Relaxed structures: ZrNi2Si

Films of ZrNi2Si with (10-10) faces were cut to different thicknesses. Each has the bulk's composition, and bare surfaces. Indices refer to the conventional cell of the ordered crystal (P63/mmc). The in-plane lattice was held at the bulk's, and all atoms relaxed.

ZrNi2Si (P63/mmc), relaxed in r2SCAN+rVV10:
{"group": "P6_3/mmc", "cell": {"a": 3.941, "c": 8.1}, "sites": [["Ni", "4f", "1/3", "2/3", 0.5802], ["Si", "2a", 0, 0, 0], ["Zr", "2c", "1/3", "2/3", 0.25]]}

The (10-10) surface of ZrNi2Si (P63/mmc), 3.4 Å film, relaxed in r2SCAN:
8
Lattice="3.9489 0 0 0 8.1291 0 0 0 15.2749" pbc="T T F"
Ni 0 4.873 6.559
Ni 0 7.32 6.559
Zr 0 2.032 6.721
Si 1.974 0 7.637
Si 1.974 4.065 7.637
Zr 0 6.097 8.554
Ni 0 0.809 8.716
Ni 0 3.256 8.716

The (10-10) surface of ZrNi2Si (P63/mmc), 3.4 Å film, relaxed in PBEsol:
8
Lattice="3.9401 0 0 0 8.0524 0 0 0 15.2749" pbc="T T F"
Ni 0 4.821 6.548
Ni 0 7.257 6.548
Zr 0 2.013 6.725
Si 1.97 0 7.637
Si 1.97 4.026 7.637
Zr 0 6.039 8.55
Ni 0 0.795 8.727
Ni 0 3.231 8.727

The (10-10) surface of ZrNi2Si (P63/mmc), 3.4 Å film, relaxed in r2SCAN+rVV10:
8
Lattice="3.941 0 0 0 8.1001 0 0 0 15.2749" pbc="T T F"
Ni 0 4.856 6.56
Ni 0 7.294 6.56
Zr 0 2.025 6.715
Si 1.971 0 7.637
Si 1.971 4.05 7.637
Zr 0 6.075 8.559
Ni 0 0.806 8.715
Ni 0 3.244 8.715

The (10-10) surface of ZrNi2Si (P63/mmc), 6.8 Å film, relaxed in r2SCAN:
16
Lattice="3.9489 0 0 0 8.1291 0 0 0 18.6871" pbc="T T F"
Ni 0 4.824 6.64
Ni 0 7.37 6.64
Zr 0 2.032 6.739
Si 1.974 0.045 7.531
Si 1.974 4.019 7.531
Ni 0 0.636 8.82
Ni 0 3.429 8.82
Zr 0 6.097 8.848
Zr 1.974 2.032 9.839
Ni 1.974 4.7 9.867
Ni 1.974 7.493 9.867
Si 0 4.11 11.156
Si 0 8.084 11.156
Zr 1.974 6.097 11.948
Ni 1.974 0.759 12.047
Ni 1.974 3.305 12.047

The (10-10) surface of ZrNi2Si (P63/mmc), 6.8 Å film, relaxed in PBEsol:
16
Lattice="3.9401 0 0 0 8.0524 0 0 0 18.6871" pbc="T T F"
Ni 0 4.775 6.641
Ni 0 7.304 6.641
Zr 0 2.013 6.737
Si 1.97 0.046 7.537
Si 1.97 3.98 7.537
Ni 0 0.64 8.826
Ni 0 3.386 8.826
Zr 0 6.039 8.841
Zr 1.97 2.013 9.846
Ni 1.97 4.666 9.861
Ni 1.97 7.413 9.861
Si 0 4.072 11.15
Si 0 8.006 11.15
Zr 1.97 6.039 11.95
Ni 1.97 0.749 12.046
Ni 1.97 3.278 12.046

The (10-10) surface of ZrNi2Si (P63/mmc), 6.8 Å film, relaxed in r2SCAN+rVV10:
16
Lattice="3.941 0 0 0 8.1001 0 0 0 18.6871" pbc="T T F"
Ni 0 4.809 6.641
Ni 0 7.341 6.641
Zr 0 2.025 6.732
Si 1.971 0.043 7.535
Si 1.971 4.007 7.535
Ni 0 0.636 8.82
Ni 0 3.414 8.82
Zr 0 6.075 8.849
Zr 1.971 2.025 9.838
Ni 1.971 4.686 9.867
Ni 1.971 7.464 9.867
Si 0 4.093 11.153
Si 0 8.057 11.153
Ni 1.971 0.759 12.046
Ni 1.971 3.291 12.046
Zr 1.971 6.075 11.955

The (10-10) surface of ZrNi2Si (P63/mmc), 10.2 Å film, relaxed in r2SCAN:
24
Lattice="3.9489 0 0 0 8.1291 0 0 0 22.0994" pbc="T T F"
Ni 0 4.818 6.635
Ni 0 7.375 6.635
Zr 0 2.032 6.691
Si 1.974 0.049 7.555
Si 1.974 4.016 7.555
Ni 0 0.668 8.796
Ni 0 3.396 8.796
Zr 0 6.097 8.808
Zr 1.974 2.032 9.902
Ni 1.974 4.695 9.901
Ni 1.974 7.499 9.901
Si 0 0 11.05
Si 0 4.065 11.05
Ni 1.974 0.63 12.198
Ni 1.974 3.434 12.198
Zr 1.974 6.097 12.197
Zr 0 2.032 13.292
Ni 0 4.733 13.304
Ni 0 7.461 13.304
Si 1.974 4.113 14.544
Si 1.974 8.081 14.544
Zr 0 6.097 15.408
Ni 0 0.754 15.465
Ni 0 3.311 15.465

The (10-10) surface of ZrNi2Si (P63/mmc), 10.2 Å film, relaxed in PBEsol:
24
Lattice="3.9401 0 0 0 8.0524 0 0 0 22.0994" pbc="T T F"
Ni 0 4.773 6.642
Ni 0 7.305 6.642
Zr 0 2.013 6.689
Si 1.97 0.052 7.565
Si 1.97 3.975 7.565
Ni 0 0.673 8.799
Ni 0 3.353 8.799
Zr 0 6.039 8.813
Zr 1.97 2.013 9.911
Ni 1.97 4.655 9.899
Ni 1.97 7.424 9.899
Si 0 0 11.05
Si 0 4.026 11.05
Ni 1.97 0.629 12.201
Ni 1.97 3.397 12.201
Zr 1.97 6.039 12.188
Zr 0 2.013 13.287
Ni 0 4.699 13.3
Ni 0 7.38 13.3
Si 1.97 4.078 14.535
Si 1.97 8.001 14.535
Zr 0 6.039 15.411
Ni 0 0.747 15.458
Ni 0 3.279 15.458

The (10-10) surface of ZrNi2Si (P63/mmc), 10.2 Å film, relaxed in r2SCAN+rVV10:
24
Lattice="3.941 0 0 0 8.1001 0 0 0 22.0994" pbc="T T F"
Ni 0 4.803 6.638
Ni 0 7.347 6.638
Zr 0 2.025 6.69
Si 1.971 0.046 7.561
Si 1.971 4.004 7.561
Ni 0 0.667 8.798
Ni 0 3.383 8.798
Zr 0 6.075 8.813
Zr 1.971 2.025 9.905
Ni 1.971 4.68 9.903
Ni 1.971 7.47 9.903
Si 0 0 11.05
Si 0 4.05 11.05
Ni 1.971 0.63 12.197
Ni 1.971 3.42 12.197
Zr 1.971 6.075 12.195
Zr 0 2.025 13.287
Ni 0 4.717 13.301
Ni 0 7.433 13.301
Si 1.971 4.096 14.539
Si 1.971 8.054 14.539
Zr 0 6.075 15.41
Ni 0 0.753 15.461
Ni 0 3.297 15.461
